Relaxed structures: La2NiZnO6

In La2NiZnO6, every Zn atom was replaced by Cd or Hg. Each began in the structure of La2NiZnO6, and the atoms and the lattice relaxed within its symmetry.

La2NiCdO6 (R-3), relaxed in PBEsol (VASP):
{"group": "R-3", "cell": {"a": 5.744, "c": 13.095}, "sites": [["Cd", "3b", 0, 0, 0.5], ["La", "6c", 0, 0, 0.2423], ["Ni", "3a", 0, 0, 0], ["O", "18f", 0.0399, 0.608, 0.7487]]}

La2NiHgO6 (R-3), relaxed in PBEsol (VASP):
{"group": "R-3", "cell": {"a": 5.839, "c": 13.074}, "sites": [["Hg", "3b", 0, 0, 0.5], ["La", "6c", 0, 0, 0.2401], ["Ni", "3a", 0, 0, 0], ["O", "18f", 0.046, 0.7614, 0.0828]]}

La2NiCdO6 (R-3), held on the lattice of La2NiZnO6, relaxed in r2SCAN (VASP):
{"group": "R-3", "cell": {"a": 5.511, "c": 13.149}, "sites": [["Cd", "3b", 0, 0, 0.5], ["La", "6c", 0, 0, 0.248], ["Ni", "3a", 0, 0, 0], ["O", "18f", 0.0314, 0.5923, 0.7459]]}

La2NiCdO6 (R-3), held on the lattice of La2NiZnO6, relaxed in PBEsol (VASP):
{"group": "R-3", "cell": {"a": 5.497, "c": 13.018}, "sites": [["Cd", "3b", 0, 0, 0.5], ["La", "6c", 0, 0, 0.2476], ["Ni", "3a", 0, 0, 0], ["O", "18f", 0.0318, 0.5943, 0.7465]]}
